Relaxed structures: Pd6GeSi2

One point defect at a time was put into Pd6GeSi2: Si vacancy (site 2 of 2); Ge-on-Si antisite (site 2 of 2). The perfect cell has 27 atoms. Its lattice was held, and the atoms relaxed.

A neutral Ge-on-Si antisite (site 2 of 2) in Pd6GeSi2 (P3), 27-atom cell, relaxed in PBE (Quantum ESPRESSO):
{"group": "R3", "cell": {"a": 11.48, "c": 10.502}, "sites": [["Ge", "3a", 0, 0, 0.167], ["Ge", "9b", 0.0011, 0.6668, 0.3342], ["Pd", "9b", 0.0688, 0.5223, 0.4986], ["Pd", "9b", 0.0695, 0.5194, 0.8349], ["Pd", "9b", 0.0707, 0.5231, 0.1662], ["Pd", "9b", 0.1732, 0.0882, 0.6668], ["Pd", "9b", 0.176, 0.0901, 0.9949], ["Pd", "9b", 0.1771, 0.0912, 0.3378], ["Si", "3a", 0, 0, 0.5001], ["Si", "3a", 0, 0, 0.8324], ["Si", "9b", 0.0004, 0.3335, 0.6668]]}
